Relaxed structures: LaAuAsH

In LaAuAsH, one As atom in 8 was replaced by S, Ge or Se. All runs used one cell of 32 atoms, in which the atoms and the lattice relaxed.

LaAuAsH (P3m1), relaxed in r2SCAN+SOC:
{"group": "P3m1", "cell": {"a": 4.362, "c": 4.553}, "sites": [["As", "1c", "2/3", "1/3", 0.396], ["Au", "1b", "1/3", "2/3", 0.5453], ["H", "1b", "1/3", "2/3", 0.9312], ["La", "1a", 0, 0, 0.0005]]}

S substituting for As in LaAuAsH (P3m1), 1 in 8, relaxed in r2SCAN:
{"group": "P3m1", "cell": {"a": 8.772, "c": 9.11}, "sites": [["As", "1a", 0, 0, 0.7957], ["As", "3d", 0.0055, 0.5027, 0.3032], ["As", "3d", 0.5002, 0.0005, 0.7937], ["Au", "1b", "1/3", "2/3", 0.227], ["Au", "1b", "1/3", "2/3", 0.731], ["Au", "3d", 0.3331, 0.1665, 0.7307], ["Au", "3d", 0.364, 0.182, 0.2228], ["H", "1b", "1/3", "2/3", 0.031], ["H", "1b", "1/3", "2/3", 0.5345], ["H", "3d", 0.296, 0.148, 0.0412], ["H", "3d", 0.3344, 0.1672, 0.532], ["La", "1c", "2/3", "1/3", 0.5003], ["La", "1c", "2/3", "1/3", 0.9882], ["La", "3d", 0.1653, 0.3306, 0.5025], ["La", "3d", 0.169, 0.338, 0.9971], ["S", "1a", 0, 0, 0.3303]]}

S substituting for As in LaAuAsH (P3m1), 1 in 8, relaxed in PBEsol:
{"group": "P3m1", "cell": {"a": 8.69, "c": 8.812}, "sites": [["As", "1a", 0, 0, 0.8009], ["As", "3d", 0.0037, 0.5019, 0.3003], ["As", "3d", 0.5006, 0.0012, 0.7962], ["Au", "1b", "1/3", "2/3", 0.2317], ["Au", "1b", "1/3", "2/3", 0.7338], ["Au", "3d", 0.3321, 0.1661, 0.7314], ["Au", "3d", 0.344, 0.172, 0.2313], ["H", "1b", "1/3", "2/3", 0.0275], ["H", "1b", "1/3", "2/3", 0.53], ["H", "3d", 0.3177, 0.1589, 0.032], ["H", "3d", 0.3331, 0.1665, 0.5262], ["La", "1c", "2/3", "1/3", 0.0021], ["La", "1c", "2/3", "1/3", 0.5038], ["La", "3d", 0.1666, 0.3332, 0.5032], ["La", "3d", 0.1685, 0.337, 0.0016], ["S", "1a", 0, 0, 0.3112]]}

S substituting for As in LaAuAsH (P3m1), 1 in 8, relaxed in r2SCAN+SOC:
{"group": "P3m1", "cell": {"a": 8.76, "c": 9.093}, "sites": [["As", "1a", 0, 0, 0.7959], ["As", "3d", 0.0053, 0.5027, 0.3024], ["As", "3d", 0.5003, 0.0005, 0.7935], ["Au", "1b", "1/3", "2/3", 0.2266], ["Au", "1b", "1/3", "2/3", 0.7308], ["Au", "3d", 0.333, 0.1665, 0.73], ["Au", "3d", 0.3632, 0.1816, 0.2228], ["H", "1b", "1/3", "2/3", 0.0317], ["H", "1b", "1/3", "2/3", 0.5352], ["H", "3d", 0.2963, 0.1482, 0.0417], ["H", "3d", 0.3342, 0.1671, 0.5326], ["La", "1c", "2/3", "1/3", 0.5001], ["La", "1c", "2/3", "1/3", 0.989], ["La", "3d", 0.1655, 0.3311, 0.5025], ["La", "3d", 0.169, 0.338, 0.9975], ["S", "1a", 0, 0, 0.3291]]}

S substituting for As in LaAuAsH (P3m1), 1 in 8, relaxed in HSE06:
{"group": "P3m1", "cell": {"a": 8.738, "c": 9.091}, "sites": [["As", "1a", 0, 0, 0.7989], ["As", "3d", 0.0046, 0.5023, 0.3029], ["As", "3d", 0.5004, 0.0007, 0.7966], ["Au", "1b", "1/3", "2/3", 0.2294], ["Au", "1b", "1/3", "2/3", 0.7306], ["Au", "3d", 0.3326, 0.1663, 0.7299], ["Au", "3d", 0.3551, 0.1776, 0.2257], ["H", "1b", "1/3", "2/3", 0.0316], ["H", "1b", "1/3", "2/3", 0.534], ["H", "3d", 0.3059, 0.1529, 0.0381], ["H", "3d", 0.3344, 0.1672, 0.5318], ["La", "1c", "2/3", "1/3", 0.4983], ["La", "1c", "2/3", "1/3", 0.9903], ["La", "3d", 0.1658, 0.3317, 0.5008], ["La", "3d", 0.169, 0.338, 0.997], ["S", "1a", 0, 0, 0.3262]]}

Ge substituting for As in LaAuAsH (P3m1), 1 in 8, relaxed in r2SCAN:
{"group": "P3m1", "cell": {"a": 8.769, "c": 9.001}, "sites": [["As", "1a", 0, 0, 0.7974], ["As", "3d", 0.0005, 0.5002, 0.8005], ["As", "3d", 0.5015, 0.003, 0.2961], ["Au", "1b", "1/3", "2/3", 0.2322], ["Au", "1b", "1/3", "2/3", 0.7265], ["Au", "3d", 0.3237, 0.1619, 0.2309], ["Au", "3d", 0.3343, 0.1671, 0.7305], ["Ge", "1a", 0, 0, 0.2986], ["H", "1b", "1/3", "2/3", 0.0331], ["H", "1b", "1/3", "2/3", 0.5296], ["H", "3d", 0.3352, 0.1676, 0.5332], ["H", "3d", 0.339, 0.1695, 0.0331], ["La", "1c", "2/3", "1/3", 0.0044], ["La", "1c", "2/3", "1/3", 0.5006], ["La", "3d", 0.1653, 0.3306, 0.5002], ["La", "3d", 0.1666, 0.3331, 0.0038]]}

Ge substituting for As in LaAuAsH (P3m1), 1 in 8, relaxed in PBEsol:
{"group": "P3m1", "cell": {"a": 8.705, "c": 8.753}, "sites": [["As", "1a", 0, 0, 0.7962], ["As", "3d", 0.0003, 0.5001, 0.8], ["As", "3d", 0.5012, 0.0024, 0.296], ["Au", "1b", "1/3", "2/3", 0.2346], ["Au", "1b", "1/3", "2/3", 0.7303], ["Au", "3d", 0.3269, 0.1634, 0.2336], ["Au", "3d", 0.3346, 0.1673, 0.7329], ["Ge", "1a", 0, 0, 0.2987], ["H", "1b", "1/3", "2/3", 0.0287], ["H", "1b", "1/3", "2/3", 0.5256], ["H", "3d", 0.3341, 0.1671, 0.5282], ["H", "3d", 0.3362, 0.1681, 0.0286], ["La", "1c", "2/3", "1/3", 0.0062], ["La", "1c", "2/3", "1/3", 0.5029], ["La", "3d", 0.1655, 0.3309, 0.5031], ["La", "3d", 0.1665, 0.3329, 0.0058]]}

Ge substituting for As in LaAuAsH (P3m1), 1 in 8, relaxed in r2SCAN+SOC:
{"group": "P3m1", "cell": {"a": 8.752, "c": 8.995}, "sites": [["As", "1a", 0, 0, 0.7966], ["As", "3d", 0.0006, 0.5003, 0.8002], ["As", "3d", 0.5013, 0.0027, 0.296], ["Au", "1b", "1/3", "2/3", 0.2313], ["Au", "1b", "1/3", "2/3", 0.7262], ["Au", "3d", 0.3247, 0.1623, 0.2306], ["Au", "3d", 0.3345, 0.1672, 0.7302], ["Ge", "1a", 0, 0, 0.2973], ["H", "1b", "1/3", "2/3", 0.0337], ["H", "1b", "1/3", "2/3", 0.5305], ["H", "3d", 0.3352, 0.1676, 0.534], ["H", "3d", 0.3388, 0.1694, 0.034], ["La", "1c", "2/3", "1/3", 0.0041], ["La", "1c", "2/3", "1/3", 0.5007], ["La", "3d", 0.1652, 0.3304, 0.5003], ["La", "3d", 0.1665, 0.3329, 0.0038]]}

Se substituting for As in LaAuAsH (P3m1), 1 in 8, relaxed in r2SCAN:
{"group": "P3m1", "cell": {"a": 8.79, "c": 9.088}, "sites": [["As", "1a", 0, 0, 0.7905], ["As", "3d", 0.0018, 0.5009, 0.7964], ["As", "3d", 0.0069, 0.5035, 0.3078], ["Au", "1b", "1/3", "2/3", 0.2234], ["Au", "1b", "1/3", "2/3", 0.7357], ["Au", "3d", 0.3359, 0.168, 0.7312], ["Au", "3d", 0.3726, 0.1863, 0.2238], ["H", "1b", "1/3", "2/3", 0.0306], ["H", "1b", "1/3", "2/3", 0.5369], ["H", "3d", 0.3145, 0.1573, 0.0371], ["H", "3d", 0.3311, 0.1655, 0.5322], ["La", "1c", "2/3", "1/3", 0.5012], ["La", "1c", "2/3", "1/3", 0.983], ["La", "3d", 0.1656, 0.3312, 0.0021], ["La", "3d", 0.167, 0.3339, 0.5061], ["Se", "1a", 0, 0, 0.2959]]}

Se substituting for As in LaAuAsH (P3m1), 1 in 8, relaxed in PBEsol:
{"group": "P3m1", "cell": {"a": 8.721, "c": 8.807}, "sites": [["As", "1a", 0, 0, 0.7967], ["As", "3d", 0.0056, 0.5028, 0.3041], ["As", "3d", 0.5, 0.0001, 0.7975], ["Au", "1b", "1/3", "2/3", 0.2278], ["Au", "1b", "1/3", "2/3", 0.7386], ["Au", "3d", 0.3337, 0.1668, 0.7313], ["Au", "3d", 0.3564, 0.1782, 0.2304], ["H", "1b", "1/3", "2/3", 0.0262], ["H", "1b", "1/3", "2/3", 0.5327], ["H", "3d", 0.3228, 0.1614, 0.0307], ["H", "3d", 0.3316, 0.1658, 0.5264], ["La", "1c", "2/3", "1/3", 0.5042], ["La", "1c", "2/3", "1/3", 0.9957], ["La", "3d", 0.1661, 0.3323, 0.0043], ["La", "3d", 0.1682, 0.3364, 0.5067], ["Se", "1a", 0, 0, 0.2914]]}

Se substituting for As in LaAuAsH (P3m1), 1 in 8, relaxed in r2SCAN+SOC:
{"group": "P3m1", "cell": {"a": 8.778, "c": 9.071}, "sites": [["As", "1a", 0, 0, 0.7921], ["As", "3d", 0.0014, 0.5007, 0.7956], ["As", "3d", 0.0065, 0.5032, 0.3065], ["Au", "1b", "1/3", "2/3", 0.2238], ["Au", "1b", "1/3", "2/3", 0.7358], ["Au", "3d", 0.3351, 0.1676, 0.7302], ["Au", "3d", 0.3704, 0.1852, 0.2237], ["H", "1b", "1/3", "2/3", 0.0314], ["H", "1b", "1/3", "2/3", 0.5377], ["H", "3d", 0.3149, 0.1574, 0.0374], ["H", "3d", 0.331, 0.1655, 0.5327], ["La", "1c", "2/3", "1/3", 0.5012], ["La", "1c", "2/3", "1/3", 0.9846], ["La", "3d", 0.1659, 0.3319, 0.0022], ["La", "3d", 0.1674, 0.3348, 0.5063], ["Se", "1a", 0, 0, 0.2967]]}
